Relaxed structures: HfNbCS

The Nb and Hf atoms of HfNbCS were arranged in different patterns on the sites that they share. All patterns used one cell of 16 atoms with 8 of these sites, and the atoms and the lattice relaxed.

HfNbCS (P-6m2), relaxed in r2SCAN (VASP):
{"group": "P-6m2", "cell": {"a": 3.353, "c": 11.698}, "sites": [["C", "2i", "2/3", "1/3", 0.2466], ["Hf", "2g", 0, 0, 0.3436], ["Nb", "2h", "1/3", "2/3", 0.1491], ["S", "1a", 0, 0, 0], ["S", "1d", "1/3", "2/3", 0.5]]}

HfNbCS (P63mc), relaxed in r2SCAN (VASP):
{"group": "P6_3mc", "cell": {"a": 3.349, "c": 11.723}, "sites": [["C", "2a", 0, 0, 0.2427], ["Hf", "2b", "1/3", "2/3", 0.3419], ["Nb", "2b", "1/3", "2/3", 0.647], ["S", "2b", "1/3", "2/3", 0.9949]]}

HfNbCS (P63mc), relaxed in PBEsol (GPAW):
{"group": "P6_3mc", "cell": {"a": 3.312, "c": 11.692}, "sites": [["C", "2a", 0, 0, 0.2587], ["Hf", "2b", "1/3", "2/3", 0.6568], ["Nb", "2b", "1/3", "2/3", 0.3543], ["S", "2b", "1/3", "2/3", 0.0037]]}

HfNbCS (P3m1), relaxed in PBEsol (GPAW):
{"group": "P3m1", "cell": {"a": 3.317, "c": 23.379}, "sites": [["C", "1a", 0, 0, 0.1208], ["C", "1a", 0, 0, 0.371], ["C", "1a", 0, 0, 0.6219], ["C", "1a", 0, 0, 0.8716], ["Hf", "1b", "1/3", "2/3", 0.3192], ["Hf", "1b", "1/3", "2/3", 0.6729], ["Hf", "1c", "2/3", "1/3", 0.4233], ["Hf", "1c", "2/3", "1/3", 0.9223], ["Nb", "1b", "1/3", "2/3", 0.1667], ["Nb", "1b", "1/3", "2/3", 0.8238], ["Nb", "1c", "2/3", "1/3", 0.0749], ["Nb", "1c", "2/3", "1/3", 0.5741], ["S", "1b", "1/3", "2/3", 0.4994], ["S", "1b", "1/3", "2/3", 0.9991], ["S", "1c", "2/3", "1/3", 0.2428], ["S", "1c", "2/3", "1/3", 0.7492]]}

HfNbCS (P-3m1), relaxed in PBEsol (GPAW):
{"group": "P-3m1", "cell": {"a": 3.319, "c": 23.365}, "sites": [["C", "1a", 0, 0, 0], ["C", "1b", 0, 0, 0.5], ["C", "2c", 0, 0, 0.2492], ["Hf", "2d", "1/3", "2/3", 0.1985], ["Hf", "2d", "1/3", "2/3", 0.5522], ["Nb", "2d", "1/3", "2/3", 0.0458], ["Nb", "2d", "1/3", "2/3", 0.7032], ["S", "2d", "1/3", "2/3", 0.3717], ["S", "2d", "1/3", "2/3", 0.8781]]}
